Computed properties of Hg3Mg2Te5 (R-3m)

This crystal was derived from Hg3Zn2Te5 (R-3m; itself made from HgTe by substitution) by replacing Zn by Mg.

Structure relaxed by PBEsol in the program VASP. Also run on that structure: the hybrid HSE06 (VASP). Relaxed separately: the machine-learned potential PET-OMAD-S.

Computing times, on virtual CPUs of a shared Intel Xeon server
Method | k-points | One run
PBEsol (VASP) | 8×8×8 | 4.6 min on 2 CPUs
r2SCAN (VASP) | 8×8×8 | 6.5 min on 6 CPUs
HSE06 (VASP) | 8×8×8 | 2.4 h on 16 CPUs
PET-OMAD-S | n/a | under 1 s on 1 CPU
One run is the wall time to compute the 10-atom cell from scratch, at fixed geometry with those k-points, plus any analysis of its bands, orbitals and charges, which differs between methods. HSE06 (VASP) takes its exact exchange from every second k-point along each axis.

A machine-learned potential finds that this structure, once disturbed, distorts and gains at least 99 meV per atom. HSE06 tends to make a metal's bands too wide and its moments too large, so a GGA is often nearer to measurement. The density of states is a broadened average over interpolated bands, and can be 20% or more from the value at the Fermi level itself. A review of the runs doubts the density of states, as the k-mesh, or the interpolation on it, may be too coarse.

The crystal is trigonal (R-3m). Its primitive cell in POSCAR format:
Hg3Mg2Te5
1.0
2.1145 3.6625 0
-2.1145 3.6625 0
0 -2.4417 17.3787
Mg Te Hg
2 5 3
Direct
0.8997 0.8997 0.6991
0.1003 0.1003 0.3009
0.2011 0.2011 0.6034
0.7989 0.7989 0.3966
0.4015 0.4015 0.2046
0 0 0
0.5985 0.5985 0.7954
0.5 0.5 0.5
0.7 0.7 0.1001
0.3 0.3 0.8999

Property | PBEsol | HSE06 | PET-OMAD-S
Formation energy (eV/atom) | −0.307 | n/a | −0.318
Volume per atom (Å³) | 26.92 | n/a | 26.79
Density of states at E_F (states/eV per atom) | 0.47 | 0.33 | n/a

It has no band gap in PBEsol, and the states at the Fermi level are mainly Te p. It has none in HSE06 either. With 11×11×11 k-points in place of 8×8×8, PBEsol gives a density of states at E_F of 0.52 states/eV per atom.

At 0 K, PET-OMAD-S finds it unstable, with imaginary vibration at the zone centre (down to 26i cm⁻¹).